Relaxed structures: IrRh2Zn

In IrRh2Zn, every Rh atom was replaced by Cu or Pd. Each began in the structure of IrRh2Zn, and the atoms and the lattice relaxed within its symmetry.

IrCu2Zn (I4/mmm), relaxed in PBEsol (our DFT code):
{"group": "I4/mmm", "cell": {"a": 3.718, "c": 7.269}, "sites": [["Cu", "4d", 0, 0.5, 0.25], ["Ir", "2a", 0, 0, 0], ["Zn", "2b", 0, 0, 0.5]]}

IrCu2Zn (I4/mmm), relaxed in LAK (VASP):
{"group": "I4/mmm", "cell": {"a": 3.775, "c": 7.502}, "sites": [["Cu", "4d", 0, 0.5, 0.25], ["Ir", "2a", 0, 0, 0], ["Zn", "2b", 0, 0, 0.5]]}

IrCu2Zn (I4/mmm), held on the lattice of IrRh2Zn, relaxed in r2SCAN (our DFT code):
{"group": "I4/mmm", "cell": {"a": 3.81, "c": 7.546}, "sites": [["Cu", "4d", 0, 0.5, 0.25], ["Ir", "2a", 0, 0, 0], ["Zn", "2b", 0, 0, 0.5]]}

IrCu2Zn (I4/mmm), held on the lattice of IrRh2Zn, relaxed in PBEsol (our DFT code):
{"group": "I4/mmm", "cell": {"a": 3.793, "c": 7.511}, "sites": [["Cu", "4d", 0, 0.5, 0.25], ["Ir", "2a", 0, 0, 0], ["Zn", "2b", 0, 0, 0.5]]}

IrCu2Zn (I4/mmm), held on the lattice of IrRh2Zn, relaxed in LAK (VASP):
{"group": "I4/mmm", "cell": {"a": 3.874, "c": 7.676}, "sites": [["Cu", "4d", 0, 0.5, 0.25], ["Ir", "2a", 0, 0, 0], ["Zn", "2b", 0, 0, 0.5]]}
